Relaxed structures: PtSeTe

One point defect at a time was put into PtSeTe: Se vacancy (site 4 of 5); Te vacancy (site 1 of 5); Te-on-Pt antisite (site 5 of 5). The perfect cell has 45 atoms. Its lattice was held, and the atoms relaxed.

A neutral Se vacancy (site 4 of 5) in PtSeTe (P3m1), 45-atom cell, relaxed in r2SCAN+D3(BJ):
{"group": "P31m", "cell": {"a": 6.765, "c": 25.598}, "sites": [["Pt", "3c", 0, 0.3339, 0.0023], ["Pt", "3c", 0, 0.3341, 0.8036], ["Pt", "3c", 0, 0.3342, 0.603], ["Pt", "3c", 0, 0.3347, 0.2008], ["Pt", "3c", 0, 0.3392, 0.3893], ["Se", "1a", 0, 0, 0.7538], ["Se", "1a", 0, 0, 0.9549], ["Se", "2b", "1/3", "2/3", 0.3403], ["Se", "2b", "1/3", "2/3", 0.7547], ["Se", "2b", "1/3", "2/3", 0.9548], ["Se", "3c", 0, 0.6665, 0.0498], ["Se", "3c", 0, 0.6684, 0.2506], ["Te", "1a", 0, 0, 0.1484], ["Te", "1a", 0, 0, 0.545], ["Te", "2b", "1/3", "2/3", 0.1472], ["Te", "2b", "1/3", "2/3", 0.5482], ["Te", "3c", 0, 0.6673, 0.8577], ["Te", "3c", 0, 0.6684, 0.6585], ["Te", "3c", 0, 0.6818, 0.4407]]}

A neutral Se vacancy (site 4 of 5) in PtSeTe (P3m1), 45-atom cell, relaxed in rVV10:
{"group": "P31m", "cell": {"a": 6.912, "c": 26.114}, "sites": [["Pt", "3c", 0, 0.3338, 0.0026], ["Pt", "3c", 0, 0.334, 0.8038], ["Pt", "3c", 0, 0.3345, 0.603], ["Pt", "3c", 0, 0.3348, 0.2011], ["Pt", "3c", 0, 0.3389, 0.3884], ["Se", "1a", 0, 0, 0.7539], ["Se", "1a", 0, 0, 0.955], ["Se", "2b", "1/3", "2/3", 0.3392], ["Se", "2b", "1/3", "2/3", 0.7546], ["Se", "2b", "1/3", "2/3", 0.9549], ["Se", "3c", 0, 0.6664, 0.0503], ["Se", "3c", 0, 0.6675, 0.251], ["Te", "1a", 0, 0, 0.1485], ["Te", "1a", 0, 0, 0.5451], ["Te", "2b", "1/3", "2/3", 0.1473], ["Te", "2b", "1/3", "2/3", 0.5478], ["Te", "3c", 0, 0.6673, 0.8581], ["Te", "3c", 0, 0.6688, 0.6587], ["Te", "3c", 0, 0.6824, 0.44]]}

A neutral Te vacancy (site 1 of 5) in PtSeTe (P3m1), 45-atom cell, relaxed in r2SCAN+D3(BJ):
{"group": "P31m", "cell": {"a": 6.765, "c": 25.598}, "sites": [["Pt", "3c", 0, 0.6654, 0.9994], ["Pt", "3c", 0, 0.6658, 0.6068], ["Pt", "3c", 0, 0.6662, 0.3898], ["Pt", "3c", 0, 0.6663, 0.1995], ["Pt", "3c", 0, 0.6734, 0.8019], ["Se", "1a", 0, 0, 0.0452], ["Se", "1a", 0, 0, 0.2486], ["Se", "2b", "1/3", "2/3", 0.0468], ["Se", "2b", "1/3", "2/3", 0.2487], ["Se", "3c", 0, 0.3128, 0.7557], ["Se", "3c", 0, 0.3318, 0.9513], ["Se", "3c", 0, 0.3332, 0.3404], ["Te", "1a", 0, 0, 0.4438], ["Te", "1a", 0, 0, 0.6668], ["Te", "2b", "1/3", "2/3", 0.4431], ["Te", "2b", "1/3", "2/3", 0.662], ["Te", "2b", "1/3", "2/3", 0.8545], ["Te", "3c", 0, 0.3308, 0.5517], ["Te", "3c", 0, 0.3332, 0.1459]]}

A neutral Te vacancy (site 1 of 5) in PtSeTe (P3m1), 45-atom cell, relaxed in rVV10:
{"group": "P31m", "cell": {"a": 6.912, "c": 26.114}, "sites": [["Pt", "3c", 0, 0.6654, 0], ["Pt", "3c", 0, 0.6655, 0.606], ["Pt", "3c", 0, 0.6661, 0.3889], ["Pt", "3c", 0, 0.6663, 0.1996], ["Pt", "3c", 0, 0.6735, 0.8031], ["Se", "1a", 0, 0, 0.0462], ["Se", "1a", 0, 0, 0.249], ["Se", "2b", "1/3", "2/3", 0.0477], ["Se", "2b", "1/3", "2/3", 0.249], ["Se", "3c", 0, 0.3138, 0.7569], ["Se", "3c", 0, 0.3326, 0.9518], ["Se", "3c", 0, 0.333, 0.3391], ["Te", "1a", 0, 0, 0.4429], ["Te", "1a", 0, 0, 0.6656], ["Te", "2b", "1/3", "2/3", 0.4423], ["Te", "2b", "1/3", "2/3", 0.6614], ["Te", "2b", "1/3", "2/3", 0.8559], ["Te", "3c", 0, 0.3304, 0.5506], ["Te", "3c", 0, 0.3334, 0.1458]]}

A neutral Te-on-Pt antisite (site 5 of 5) in PtSeTe (P3m1), 45-atom cell, relaxed in r2SCAN+D3(BJ):
{"group": "P31m", "cell": {"a": 6.765, "c": 25.598}, "sites": [["Pt", "1a", 0, 0, 0.3939], ["Pt", "1a", 0, 0, 0.6044], ["Pt", "1a", 0, 0, 0.8023], ["Pt", "1a", 0, 0, 0.9974], ["Pt", "2b", "1/3", "2/3", 0.2003], ["Pt", "2b", "1/3", "2/3", 0.3925], ["Pt", "2b", "1/3", "2/3", 0.6043], ["Pt", "2b", "1/3", "2/3", 0.8022], ["Pt", "2b", "1/3", "2/3", 0.9975], ["Se", "3c", 0, 0.3337, 0.0454], ["Se", "3c", 0, 0.3777, 0.2556], ["Se", "3c", 0, 0.6667, 0.7534], ["Se", "3c", 0, 0.6672, 0.9506], ["Se", "3c", 0, 0.6696, 0.343], ["Te", "1a", 0, 0, 0.2082], ["Te", "3c", 0, 0.3335, 0.8562], ["Te", "3c", 0, 0.3336, 0.6599], ["Te", "3c", 0, 0.3344, 0.446], ["Te", "3c", 0, 0.6527, 0.1409], ["Te", "3c", 0, 0.6667, 0.5491]]}

A neutral Te-on-Pt antisite (site 5 of 5) in PtSeTe (P3m1), 45-atom cell, relaxed in rVV10:
{"group": "P31m", "cell": {"a": 6.912, "c": 26.114}, "sites": [["Pt", "1a", 0, 0, 0.3927], ["Pt", "1a", 0, 0, 0.6044], ["Pt", "1a", 0, 0, 0.8026], ["Pt", "1a", 0, 0, 0.9981], ["Pt", "2b", "1/3", "2/3", 0.2002], ["Pt", "2b", "1/3", "2/3", 0.3918], ["Pt", "2b", "1/3", "2/3", 0.6043], ["Pt", "2b", "1/3", "2/3", 0.8026], ["Pt", "2b", "1/3", "2/3", 0.9983], ["Se", "3c", 0, 0.3333, 0.0463], ["Se", "3c", 0, 0.3765, 0.2556], ["Se", "3c", 0, 0.6667, 0.7535], ["Se", "3c", 0, 0.6671, 0.9511], ["Se", "3c", 0, 0.6687, 0.342], ["Te", "1a", 0, 0, 0.2076], ["Te", "3c", 0, 0.3336, 0.8567], ["Te", "3c", 0, 0.3336, 0.66], ["Te", "3c", 0, 0.3339, 0.4452], ["Te", "3c", 0, 0.6504, 0.1407], ["Te", "3c", 0, 0.6666, 0.549]]}
